Relaxed structures: BiVO4

The amount of Cl in BiVO4 was varied, by putting it in place of one O atom in cells of 48, 24 and 12 atoms. In each cell the atoms and the lattice relaxed.

Cl substituting for O in BiVO4 (I41/a), 3.12% Cl, spin-polarized, relaxed in r2SCAN:
48
Lattice="7.2985 0.0347 0.0126 -0.0441 -0.0529 -7.3576 3.7268 11.7832 3.7695" pbc="T T T"
O 1.325 0.47 -6.918
O 1.335 3.388 -6.065
O 4.277 0.607 -5.878
O 3.09 5.232 -5.003
O 5.878 2.596 -4.711
Bi 1.018 1.43 -4.569
V 4.517 1.469 -4.463
Bi 4.596 7.224 -4.492
V 8.245 7.434 -4.535
O 5.811 5.237 -4.35
O 3.039 2.298 -4.098
O 6.737 8.251 -4.042
O 7.9 3.383 -3.303
V 6.156 3.885 -3.197
O 8.723 6.476 -3.232
O 4.979 0.551 -3.097
O 4.232 9.377 -3.102
Bi 6.36 10.147 -2.772
Bi 2.495 4.389 -2.704
V 10.1 10.309 -2.65
O 0.541 0.557 -2.342
O 4.807 3.335 -2.304
O 4.197 6.571 -2.281
O 8.697 9.355 -2.279
Cl 6.848 5.35 -1.527
O 2.24 2.457 -1.266
O 10.492 11.194 -1.262
O 6.007 8.379 -1.183
V 0.884 1.459 -0.9
V 4.631 7.403 -0.85
Bi 4.547 1.525 -0.816
Bi 8.411 7.637 -0.707
O 6.706 2.314 -0.46
O 2.398 5.363 -0.431
O 3.221 8.324 -0.376
O 6.09 11.276 -0.365
O 5.024 6.433 0.526
O 4.212 3.479 0.556
O 7.92 9.406 0.597
V 2.745 4.402 0.943
Bi 6.273 4.423 0.987
V 6.46 10.311 0.998
Bi 10.163 10.377 1.121
O 7.885 6.595 1.426
O 5.052 9.417 1.395
O 9.691 8.424 2.443
O 6.871 11.163 2.424
O 9.724 11.279 3.301

Cl substituting for O in BiVO4 (I41/a), 3.12% Cl, spin-polarized, relaxed in PBEsol:
48
Lattice="7.2723 0.0336 -0.0096 -0.0218 -0.0238 -7.3126 3.7008 11.6855 3.6894" pbc="T T T"
O 1.332 0.496 -6.848
O 1.332 3.412 -6.035
O 4.246 0.579 -5.886
O 3.099 5.261 -4.979
O 5.88 2.569 -4.705
Bi 1.002 1.423 -4.56
V 8.224 7.375 -4.57
V 4.503 1.455 -4.47
Bi 4.567 7.217 -4.541
O 5.825 5.21 -4.342
O 3.049 2.305 -4.105
O 6.76 8.233 -4.107
O 7.877 3.37 -3.285
V 6.149 3.856 -3.223
O 8.678 6.46 -3.212
O 4.951 0.545 -3.082
O 4.216 9.315 -3.114
Bi 6.375 10.126 -2.774
Bi 2.54 4.395 -2.704
V 10.072 10.255 -2.698
O 0.544 0.541 -2.339
O 4.789 3.335 -2.313
O 4.163 6.501 -2.316
O 8.659 9.315 -2.322
Cl 6.802 5.325 -1.547
O 2.266 2.425 -1.27
O 6.019 8.306 -1.25
O 10.458 11.155 -1.298
V 0.891 1.45 -0.899
Bi 4.505 1.504 -0.855
V 4.622 7.353 -0.902
Bi 8.376 7.549 -0.798
O 6.709 2.323 -0.491
O 2.388 5.337 -0.471
O 6.062 11.18 -0.451
O 3.222 8.288 -0.446
O 4.176 3.454 0.549
O 4.993 6.398 0.495
O 7.884 9.336 0.55
V 2.734 4.385 0.921
Bi 6.298 4.396 0.937
V 6.435 10.239 0.942
Bi 10.116 10.304 1.017
O 5.033 9.335 1.341
O 7.827 6.48 1.356
O 9.668 8.31 2.343
O 6.836 11.118 2.361
O 9.683 11.189 3.207

Cl substituting for O in BiVO4 (I41/a), 6.25% Cl, spin-polarized, relaxed in r2SCAN:
24
Lattice="-0.0784 -5.9886 -3.8382 -0.0142 -5.8822 3.6677 -7.3879 -0.0579 -0.0326" pbc="T T T"
O -5.929 -5.46 -3.485
Bi -4.943 -7.501 -2.83
O -3.065 -5.206 -2.307
Cl -0.501 -6.554 -1.682
O -5.272 -9.284 -1.455
V -6.553 -10.394 -1.095
O -1.406 -3.283 -1.083
Bi -6.257 -4.269 -0.97
Bi -2.753 -10.392 -0.912
V -2.775 -4.409 -0.867
O -5.023 -6.518 -0.655
O -0.716 -9.656 -0.508
O -4.243 -3.58 -0.44
O -6.737 -2.471 0.249
O -3.147 -8.372 0.393
O -2.336 -5.418 0.439
V -1.151 -1.979 0.436
V -4.673 -7.492 0.743
Bi -1.172 -7.395 0.903
O -6.034 -8.489 1.143
O -6.829 -5.251 1.321
O -2.416 -2.619 1.357
O -4.328 -6.596 2.082
O -1.588 -6.548 2.947

Cl substituting for O in BiVO4 (I41/a), 6.25% Cl, spin-polarized, relaxed in PBEsol:
24
Lattice="-0.0719 -5.896 -3.7535 -0.0336 -5.8411 3.6648 -7.3367 -0.0658 -0.0066" pbc="T T T"
O -5.944 -5.37 -3.345
Bi -4.846 -7.39 -2.756
O -3.102 -5.196 -2.271
Cl -0.534 -6.435 -1.6
O -5.156 -9.262 -1.376
V -6.516 -10.29 -1.013
O -1.376 -3.269 -1.049
Bi -2.82 -10.281 -0.914
Bi -6.23 -4.275 -0.91
V -2.77 -4.377 -0.847
O -0.694 -9.476 -0.507
O -4.98 -6.413 -0.546
O -4.212 -3.503 -0.429
O -6.698 -2.477 0.347
V -1.139 -1.969 0.439
O -3.168 -8.292 0.486
O -2.36 -5.35 0.509
V -4.64 -7.38 0.855
Bi -1.098 -7.35 0.915
O -6.032 -8.347 1.218
O -6.807 -5.278 1.323
O -2.451 -2.555 1.362
O -4.275 -6.498 2.236
O -1.529 -6.496 2.974

Cl substituting for O in BiVO4 (I41/a), 12.5% Cl, spin-polarized, relaxed in r2SCAN (doubtful):
12
Lattice="-3.7809 -0.1608 -3.9163 -3.7414 -0.0105 3.9098 3.8986 6.1346 0.1265" pbc="T T T"
V -1.045 4.023 -3.461
O -2.447 3.2 -2.563
Cl -0.357 5.183 -1.487
Bi -2.571 1.732 -0.979
O 2.491 5.509 -0.49
O -0.629 2.356 -0.215
O -2.988 3.465 0.335
O -5.962 0.459 0.531
Bi -1.131 4.362 1.039
O -3.001 0.924 1.862
O -1.365 2.867 2.89
V -2.737 1.699 3.258

Cl substituting for O in BiVO4 (I41/a), 12.5% Cl, spin-polarized, relaxed in PBEsol:
12
Lattice="-3.7622 -0.1453 -3.8344 -3.7172 -0.0073 3.8225 3.8621 6.0926 0.1178" pbc="T T T"
V -1.081 3.971 -3.336
O -2.409 3.278 -2.408
Cl -0.355 5.258 -1.484
Bi -2.561 1.657 -0.859
O 2.487 5.444 -0.569
O -0.574 2.318 -0.27
O -3.021 3.43 0.418
O -5.939 0.479 0.506
Bi -1.169 4.476 1.084
O -2.961 0.851 1.65
O -1.391 2.837 2.831
V -2.728 1.639 3.073
